Relaxed structures: Y2Pd2In

The outermost plane of Pd on both faces of a (100) film of Y2Pd2In was replaced by Cu, Ge or Pt. The film has 10 atoms in its cell. They relaxed, at the in-plane lattice that an earlier step gave it.

A (100) film of Y2Pd2In, about 8 Å thick, relaxed in PBEsol:
10
Lattice="7.6627 0 0 0 3.63 0 0 0 19.4935" pbc="T T F"
Y 5.103 0 6.706
Pd 2.805 1.815 6.885
In 0.036 1.815 7.879
Pd 4.856 1.815 8.779
Y 2.525 0 9.089
Y 6.357 0 10.405
Pd 1.025 1.815 10.714
In 3.867 1.815 11.615
Pd 6.636 1.815 12.609
Y 1.271 0 12.787

A (100) film of Y2Pd2In, about 8 Å thick, relaxed in r2SCAN:
10
Lattice="7.6627 0 0 0 3.63 0 0 0 19.4935" pbc="T T F"
Y 5.133 0 6.643
Pd 2.819 1.815 6.805
In 0.013 1.815 7.85
Pd 4.852 1.815 8.769
Y 2.508 0 9.046
Y 6.34 0 10.447
Pd 1.021 1.815 10.725
In 3.844 1.815 11.643
Pd 6.651 1.815 12.689
Y 1.301 0 12.851

A (100) film of Y2Pd2In, about 8 Å thick, with Cu for the outermost Pd, relaxed in PBEsol:
10
Lattice="7.6627 0 0 0 3.63 0 0 0 19.0811" pbc="T T F"
Y 5.252 0 6.481
Cu 2.756 1.815 6.775
In 0.086 1.815 7.617
Pd 4.745 1.815 8.482
Y 2.487 0 8.989
Y 6.319 0 10.092
Pd 0.913 1.815 10.599
In 3.917 1.815 11.464
Cu 6.587 1.815 12.306
Y 1.42 0 12.6

A (100) film of Y2Pd2In, about 8 Å thick, with Cu for the outermost Pd, relaxed in r2SCAN:
10
Lattice="7.6627 0 0 0 3.63 0 0 0 19.0811" pbc="T T F"
Y 5.27 0 6.404
Cu 2.748 1.815 6.722
In 0.089 1.815 7.537
Pd 4.738 1.815 8.442
Y 2.48 0 8.992
Y 6.312 0 10.089
Pd 0.906 1.815 10.639
In 3.921 1.815 11.544
Cu 6.58 1.815 12.359
Y 1.438 0 12.677

A (100) film of Y2Pd2In, about 8 Å thick, with Ge for the outermost Pd, relaxed in PBEsol:
10
Lattice="7.6627 0 0 0 3.63 0 0 0 19.0811" pbc="T T F"
Y 5.163 0 6.451
Ge 2.879 1.815 6.507
In 0.048 1.815 7.687
Pd 4.737 1.815 8.54
Y 2.499 0 8.917
Y 6.331 0 10.165
Pd 0.905 1.815 10.541
In 3.879 1.815 11.394
Y 1.332 0 12.63
Ge 6.71 1.815 12.574

A (100) film of Y2Pd2In, about 8 Å thick, with Ge for the outermost Pd, relaxed in r2SCAN:
10
Lattice="7.6627 0 0 0 3.63 0 0 0 19.0811" pbc="T T F"
Y 5.158 0 6.386
Ge 2.868 1.815 6.473
In 0.051 1.815 7.618
Pd 4.74 1.815 8.531
Y 2.509 0 8.916
Y 6.34 0 10.165
Pd 0.908 1.815 10.55
In 3.883 1.815 11.464
Ge 6.699 1.815 12.608
Y 1.327 0 12.695

A (100) film of Y2Pd2In, about 8 Å thick, with Pt for the outermost Pd, relaxed in PBEsol:
10
Lattice="7.6627 0 0 0 3.63 0 0 0 19.0811" pbc="T T F"
Y 4.977 0 6.441
Pt 2.797 1.815 6.728
In 0.049 1.815 7.634
Pd 4.93 1.815 8.574
Y 2.572 0 8.89
Y 6.403 0 10.191
Pd 1.099 1.815 10.507
In 3.881 1.815 11.447
Pt 6.628 1.815 12.354
Y 1.146 0 12.64

A (100) film of Y2Pd2In, about 8 Å thick, with Pt for the outermost Pd, relaxed in r2SCAN:
10
Lattice="7.6627 0 0 0 3.63 0 0 0 19.0811" pbc="T T F"
Y 5.023 0 6.39
Pt 2.826 1.815 6.638
In 0.017 1.815 7.599
Pd 4.92 1.815 8.591
Y 2.539 0 8.824
Y 6.371 0 10.258
Pd 1.089 1.815 10.49
In 3.849 1.815 11.482
Pt 6.658 1.815 12.443
Y 1.191 0 12.691
